Relaxed structures: LiMgN

One point defect at a time was put into LiMgN: Li vacancy; Mg-on-Li antisite; Li-on-Mg antisite. The perfect cell has 24 atoms. Its lattice was held, and the atoms relaxed.

LiMgN (Pnma), relaxed in PBEsol (VASP):
{"group": "Pnma", "cell": {"a": 7.151, "b": 3.48, "c": 4.99}, "sites": [["Li", "4c", 0.0961, 0.25, 0.529], ["Mg", "4c", 0.1441, 0.25, 0.021], ["N", "4c", 0.1197, 0.75, 0.769]]}

A neutral Li vacancy in LiMgN (Pnma), 24-atom cell, spin-polarized, relaxed in PBEsol (VASP):
23
Lattice="0 3.4799 4.9896 0 -3.4799 4.9896 7.1506 0 0" pbc="T T T"
N 2.77 0.87 1.308
Li 6.753 -0.552 2.365
Mg 4.583 0.87 2.375
Mg 2.483 -0.832 2.591
N 4.383 -0.856 3.651
N 0.872 -0.948 3.918
N 0.872 2.688 3.918
Li 4.263 -2.61 4.848
Li 4.205 0.87 4.835
Mg 6.081 -0.869 4.875
Mg 6.081 2.609 4.875
Mg 1.02 0.87 4.989
Li 2.85 -0.901 5.112
Li 2.85 2.64 5.112
Mg 0.996 -2.61 5.235
N 6.185 -2.61 6.053
N 6.313 0.87 6.103
N 2.705 0.87 6.312
Li 6.753 -1.188 7.355
Mg 4.656 0.87 7.379
Mg 2.483 -0.908 7.581
Li 0.579 0.87 7.677
N 4.383 -0.884 8.641

A neutral Mg-on-Li antisite in LiMgN (Pnma), 24-atom cell, relaxed in PBEsol (VASP):
24
Lattice="0 3.4799 4.9896 0 -3.4799 4.9896 7.1506 0 0" pbc="T T T"
N 2.626 0.87 1.408
Li 6.336 -0.948 2.392
Mg 4.586 0.87 2.382
Mg 2.598 -0.948 2.65
Mg 0.716 0.87 2.559
N 4.463 -0.879 3.643
N 0.837 -0.84 3.795
N 0.837 2.58 3.795
Li 4.274 -2.61 4.798
Li 4.273 0.87 4.813
Mg 6.126 -0.856 4.907
Mg 6.126 2.596 4.907
Mg 1.066 -2.61 4.958
Li 2.935 -0.866 5.194
Mg 1.049 0.87 5.152
Li 2.935 2.606 5.194
N 6.318 -2.61 6.142
N 6.304 0.87 6.157
N 2.744 0.87 6.325
Li 6.336 -0.792 7.382
Mg 4.606 0.87 7.353
Mg 2.598 -0.792 7.639
Li 0.655 0.87 7.571
N 4.463 -0.861 8.632

A neutral Li-on-Mg antisite in LiMgN (Pnma), 24-atom cell, spin-polarized, relaxed in PBEsol (VASP):
24
Lattice="0 3.4799 4.9896 0 -3.4799 4.9896 7.1506 0 0" pbc="T T T"
N 2.677 0.87 1.334
Li 6.342 -0.777 2.389
Li 4.587 0.87 2.37
Mg 2.592 -0.836 2.605
Li 0.713 0.87 2.586
N 4.441 -0.905 3.677
N 0.863 -0.857 3.823
N 0.863 2.597 3.823
Li 4.268 0.87 4.733
Mg 6.132 -0.859 4.901
Mg 6.132 2.599 4.901
Li 4.33 -2.61 4.988
Mg 1.03 -2.61 5.054
Li 2.911 -0.885 5.141
Mg 1.049 0.87 5.083
Li 2.911 2.625 5.141
N 6.296 -2.61 6.113
N 6.299 0.87 6.145
N 2.735 0.87 6.325
Li 6.342 -0.963 7.379
Mg 4.606 0.87 7.386
Mg 2.592 -0.904 7.594
Li 0.653 0.87 7.591
N 4.441 -0.835 8.666
